Relaxed structures: ZnSiN2

In ZnSiN2, every N atom was replaced by P, As or Sb. Each began in the structure of ZnSiN2, and the atoms and the lattice relaxed within its symmetry.

ZnSiP2 (R3m), relaxed in PBEsol (VASP):
{"group": "R3m", "cell": {"a": 3.774, "c": 18.404}, "sites": [["P", "3a", 0, 0, 0.1239], ["P", "3a", 0, 0, 0.6254], ["Si", "3a", 0, 0, 0.5072], ["Zn", "3a", 0, 0, 0.9935]]}

ZnSiAs2 (R3m), relaxed in PBEsol (VASP):
{"group": "R3m", "cell": {"a": 3.953, "c": 19.206}, "sites": [["As", "3a", 0, 0, 0.3728], ["As", "3a", 0, 0, 0.877], ["Si", "3a", 0, 0, 0.4925], ["Zn", "3a", 0, 0, 0.0076]]}
